Computed properties of Pb2SeS3 (Pma2)

This crystal was derived from PbSe2 (I4/mcm) by replacing 75% of the Se by S in an ordered pattern, then rearranging the S and Se atoms into a pattern of space group Pma2.

Method
VASP relaxed the cell in HSE06, with PBE PAW potentials (S, Se, Pb_d), a 450 eV cutoff, Gaussian smearing of 0.1 eV, 25% exact exchange screened at 0.2 1/Å, and energies, forces and stresses corrected to twice the k-points along each axis by r2SCAN's change. A copy was also relaxed with r2SCAN (VASP).

Computing times, on virtual CPUs of a shared AMD EPYC server
Method | k-points | One run
HSE06 (VASP) | 3×3×2 | 9.8 min on 16 CPUs
r2SCAN (VASP) | 5×5×4 | 5.6 min on 2 CPUs
v2-sregTM (VASP) | 5×5×4 | 7.1 min on 1 CPU
revPBE0 (VASP) | 3×3×2 | 3.4 min on 16 CPUs
One run is the wall time to compute the 12-atom cell from scratch, at fixed geometry with those k-points, plus any analysis of its bands, orbitals and charges, which differs between methods. Semilocal runs correct the energies, forces and stresses of HSE06 (VASP) for a coarse k-mesh, and a single run's time leaves them out.

Spin-orbit coupling is left out of the properties listed below, though the crystal holds Pb. The formation energy's elemental references include the S8 molecule. The HSE06 k-mesh is coarse, which can put its gap about 0.05 eV off.

Properties
Property | HSE06 | r2SCAN
Band gap (eV) | 0.51 | 0.24
Formation energy (eV/atom) | −0.311 | −0.405
Volume per atom (Å³) | 24.53 | 24.69

In HSE06 the valence edge is mainly S p, Pb s and Se p. revPBE0 typically makes a semiconductor's gap 0.6 eV too wide. The hybrid revPBE0 in the program VASP disagrees on the band gap, giving 1.10 eV.

Stability
At 0 K, the machine-learned potential PET-MAD-S 1.6 finds it unstable, with imaginary vibration in a supercell of 48 atoms (down to 45i cm⁻¹). In HSE06 another ordering, of space group Cmmm, lies 2 meV/atom lower.

Structure
The crystal is orthorhombic (Pma2). Its primitive cell in extended XYZ format, in Å:
12
Lattice="-6.2168 -0.007 0 0.007 -6.2036 0 0 0 7.6316" pbc="T T T"
S -2.289 -5.409 0
S -5.493 -2.367 3.816
S -0.737 -3.823 3.816
S -3.924 -5.41 3.816
S -0.727 -2.362 0
S -5.48 -3.828 0
Se -3.858 -0.769 0
Se -2.366 -0.767 3.816
Pb 0.003 -6.177 5.724
Pb -3.109 -3.159 1.908
Pb 0.003 -6.177 1.908
Pb -3.109 -3.159 5.724